Crystal record: In3BAl2Sb6 (Pmm2)

This crystal was derived from In3GaAl2Sb6 (Pmm2; itself made from AlSb by substitution) by replacing Ga by B.

How was it computed?
Structure relaxed by r2SCAN in the program VASP. Also run on that structure: the hybrid HSE06 (VASP). Relaxed separately: PBEsol (VASP) and the machine-learned potential PET-MAD-S 1.6.

Computing times, on virtual CPUs of a shared Intel Xeon server
Method | k-points | One run
r2SCAN (VASP) | 7×2×5 | 3.5 min on 6 CPUs
PBEsol (VASP) | 7×2×5 | 3.5 min on 2 CPUs
HSE06 (VASP) | 4×1×3 | 12 min on 4 CPUs
PET-MAD-S 1.6 | n/a | under 1 s on 1 CPU
One run is the wall time to compute the 12-atom cell from scratch, at fixed geometry with those k-points, plus any analysis of its bands, orbitals and charges, which differs between methods.

Spin-orbit coupling is left out of the properties listed below, though the crystal holds Sb.

Where are the atoms?
The crystal is orthorhombic (Pmm2). Its primitive cell in extended XYZ format, in Å:
12
Lattice="4.3735 0 0 0 13.1724 0 0 0 6.2673" pbc="T T T"
Al 2.187 2.32 3.103
Al 2.187 10.853 3.103
B 2.187 6.586 3.242
In 0 4.589 0.027
In 0 0 6.228
In 0 8.584 0.027
Sb 2.187 4.656 4.526
Sb 0 2.264 1.587
Sb 2.187 0 4.504
Sb 0 10.908 1.587
Sb 2.187 8.516 4.526
Sb 0 6.586 2.012

Al has 4 Sb at 2.66 to 2.74 Å; In has 4 Sb at 2.78 to 2.82 Å; B has 4 Sb at 2.32 to 2.51 Å.

What does the calculation predict?
Method | Band gap (eV) | Formation energy (eV/atom) | Volume per atom (Å³) | Bulk modulus (GPa)
r2SCAN | 0.11 | −0.050 | 30.09 | n/a
HSE06 | 0.46 | n/a | n/a | n/a
PBEsol | 0.00 | 0.083 | 29.62 | n/a
PET-MAD-S 1.6 | n/a | −0.053 | 29.82 | 50

The r2SCAN gap is so narrow that the bands may be crossed or inverted.

What is known of its stability?
At 0 K, PET-MAD-S 1.6 finds no imaginary vibration in a supercell of 48 atoms.